Relaxed structures: TeVO4

Biaxial strain was applied to TeVO4 in the (100) plane. Positive strain is tensile. The atoms and the rest of the lattice relaxed, so that the only stress is the imposed one.

TeVO4 (P21/c), +0.5% biaxial strain in the (100) plane, spin-polarized, relaxed in r2SCAN (VASP):
{"group": "P2_1/c", "cell": {"a": 5.075, "b": 4.955, "c": 12.724, "beta": 106.22}, "sites": [["O", "4e", 0.0548, 0.1116, 0.8402], ["O", "4e", 0.2594, 0.5498, 0.9851], ["O", "4e", 0.3736, 0.0504, 0.0697], ["O", "4e", 0.4297, 0.0777, 0.2984], ["Te", "4e", 0.1775, 0.1967, 0.1661], ["V", "4e", 0.3842, 0.2244, 0.4331]]}

TeVO4 (P21/c), +0.5% biaxial strain in the (100) plane, spin-polarized, relaxed in PBEsol (VASP):
{"group": "P2_1/c", "cell": {"a": 4.981, "b": 4.904, "c": 12.667, "beta": 106.76}, "sites": [["O", "4e", 0.0645, 0.1064, 0.8354], ["O", "4e", 0.2557, 0.5551, 0.9815], ["O", "4e", 0.3629, 0.0528, 0.0666], ["O", "4e", 0.4432, 0.0793, 0.2997], ["Te", "4e", 0.1749, 0.2139, 0.1669], ["V", "4e", 0.3921, 0.2275, 0.4329]]}

TeVO4 (P21/c), +1% biaxial strain in the (100) plane, spin-polarized, relaxed in r2SCAN (VASP):
{"group": "P2_1/c", "cell": {"a": 5.062, "b": 4.98, "c": 12.788, "beta": 106.41}, "sites": [["O", "4e", 0.0538, 0.1128, 0.8404], ["O", "4e", 0.2589, 0.5491, 0.9846], ["O", "4e", 0.3741, 0.0505, 0.0697], ["O", "4e", 0.4305, 0.0781, 0.2988], ["Te", "4e", 0.1782, 0.1943, 0.166], ["V", "4e", 0.3841, 0.2237, 0.4331]]}

TeVO4 (P21/c), +1% biaxial strain in the (100) plane, spin-polarized, relaxed in PBEsol (VASP):
{"group": "P2_1/c", "cell": {"a": 4.966, "b": 4.928, "c": 12.73, "beta": 106.94}, "sites": [["O", "4e", 0.0635, 0.1079, 0.8356], ["O", "4e", 0.2551, 0.5549, 0.9809], ["O", "4e", 0.3633, 0.053, 0.0665], ["O", "4e", 0.4444, 0.0797, 0.3003], ["Te", "4e", 0.1756, 0.2111, 0.167], ["V", "4e", 0.3921, 0.2268, 0.4331]]}

TeVO4 (P21/c), +1.5% biaxial strain in the (100) plane, spin-polarized, relaxed in r2SCAN (VASP):
{"group": "P2_1/c", "cell": {"a": 5.049, "b": 5.005, "c": 12.851, "beta": 106.59}, "sites": [["O", "4e", 0.0527, 0.1139, 0.8407], ["O", "4e", 0.2583, 0.5485, 0.9842], ["O", "4e", 0.3746, 0.0506, 0.0696], ["O", "4e", 0.4312, 0.0786, 0.2993], ["Te", "4e", 0.179, 0.1921, 0.166], ["V", "4e", 0.3839, 0.2231, 0.4331]]}

TeVO4 (P21/c), +1.5% biaxial strain in the (100) plane, spin-polarized, relaxed in PBEsol (VASP):
{"group": "P2_1/c", "cell": {"a": 4.951, "b": 4.953, "c": 12.793, "beta": 107.12}, "sites": [["O", "4e", 0.0624, 0.1095, 0.8358], ["O", "4e", 0.2545, 0.5546, 0.9803], ["O", "4e", 0.3638, 0.0532, 0.0665], ["O", "4e", 0.4456, 0.0801, 0.3008], ["Te", "4e", 0.1764, 0.2082, 0.1671], ["V", "4e", 0.392, 0.2261, 0.4332]]}

TeVO4 (P21/c), +1.5% biaxial strain in the (100) plane, other dimensions held, spin-polarized, relaxed in r2SCAN (VASP):
{"group": "P2_1/c", "cell": {"a": 5.095, "b": 5.005, "c": 12.851, "beta": 106.28}, "sites": [["O", "4e", 0.0534, 0.1136, 0.8418], ["O", "4e", 0.2607, 0.5481, 0.9852], ["O", "4e", 0.3759, 0.0497, 0.07], ["O", "4e", 0.4268, 0.0775, 0.2988], ["Te", "4e", 0.179, 0.1903, 0.1658], ["V", "4e", 0.3828, 0.2231, 0.4331]]}

TeVO4 (P21/c), +1.5% biaxial strain in the (100) plane, other dimensions held, spin-polarized, relaxed in PBEsol (VASP):
{"group": "P2_1/c", "cell": {"a": 5.002, "b": 4.953, "c": 12.793, "beta": 106.82}, "sites": [["O", "4e", 0.0628, 0.1093, 0.8368], ["O", "4e", 0.2572, 0.554, 0.9815], ["O", "4e", 0.3656, 0.0522, 0.067], ["O", "4e", 0.4411, 0.0791, 0.3003], ["Te", "4e", 0.1766, 0.2058, 0.1669], ["V", "4e", 0.3904, 0.2258, 0.4331]]}
